Relaxed structures: HfMoC

One point defect at a time was put into HfMoC: Mo vacancy; Hf vacancy; Hf interstitial. The perfect cell has 24 atoms. Its lattice was held, and the atoms relaxed.

A neutral Mo vacancy in HfMoC (Pnma), 24-atom cell, relaxed in PBE (GPAW):
23
Lattice="0 3.1549 4.9497 0 -3.1549 4.9497 11.0057 0 0" pbc="T T T"
Mo 10.467 -0.757 1.391
Hf 7.513 0.789 1.679
C 1.331 -0.775 2.421
C 9.603 0.789 2.583
Hf 3.357 -0.795 3.484
Mo 0.498 0.789 3.571
Mo 6.123 -2.366 3.878
Hf 8.842 -0.834 3.942
Hf 8.842 2.412 3.942
C 4.243 -2.366 4.83
C 4.109 0.789 4.863
C 6.88 -0.869 5.044
C 6.88 2.446 5.044
Mo 4.999 -0.672 5.922
Mo 4.999 2.249 5.922
Hf 2.251 -2.366 6.011
Hf 2.103 0.789 5.99
Mo 10.467 -0.82 6.34
Hf 7.684 0.789 6.315
C 1.331 -0.802 7.371
C 9.689 0.789 7.473
Hf 3.357 -0.782 8.434
Mo 0.537 0.789 8.555

A neutral Hf vacancy in HfMoC (Pnma), 24-atom cell, relaxed in PBE (GPAW):
23
Lattice="0 3.1549 4.9497 0 -3.1549 4.9497 11.0057 0 0" pbc="T T T"
Mo 10.562 -0.789 1.31
Hf 7.74 0.777 1.281
C 9.701 0.796 2.446
C 1.328 -0.789 2.53
Mo 0.449 0.835 3.6
Hf 3.292 -0.789 3.696
Mo 5.901 -2.391 3.784
Hf 8.759 -0.789 3.764
Mo 5.901 0.813 3.784
Hf 8.758 2.366 3.765
C 6.781 -0.789 4.897
C 6.779 2.366 4.922
C 4.188 -2.367 4.994
C 4.188 0.79 4.994
Mo 5 2.366 6.065
Hf 2.269 -2.372 6.164
Mo 5.13 -0.789 6.167
Mo 10.522 -0.789 6.198
Hf 2.269 0.794 6.164
Hf 7.74 0.8 6.23
C 9.701 0.782 7.395
C 1.39 -0.789 7.492
Mo 0.449 0.742 8.549

A neutral Hf interstitial in HfMoC (Pnma), 24-atom cell, relaxed in PBE (GPAW):
25
Lattice="0 3.1549 4.9497 0 -3.1549 4.9497 11.0057 0 0" pbc="T T T"
Hf 1.998 0.789 1.436
C 9.741 0.789 2.334
Hf 4.394 0.789 2.63
C 1.146 -0.798 2.665
Mo 6.597 0.789 3.476
Hf 8.85 -0.8 3.625
Mo 0.256 -2.366 3.744
Mo 0.278 0.789 3.797
Hf 2.795 -0.865 4.108
Hf 2.795 2.443 4.108
C 6.97 -0.829 4.753
C 6.97 2.407 4.753
C 3.975 0.789 4.989
C 4.161 -2.366 5.104
Mo 5.211 -0.641 5.742
Mo 5.211 2.218 5.742
Hf 7.927 -2.366 6.022
Hf 7.795 0.789 6.131
Mo 10.611 -0.757 6.206
Mo 10.611 2.334 6.206
Hf 2.307 0.789 6.521
C 9.691 0.789 7.264
C 1.146 -0.779 7.615
Hf 8.85 -0.777 8.575
Mo 5.933 0.789 8.604
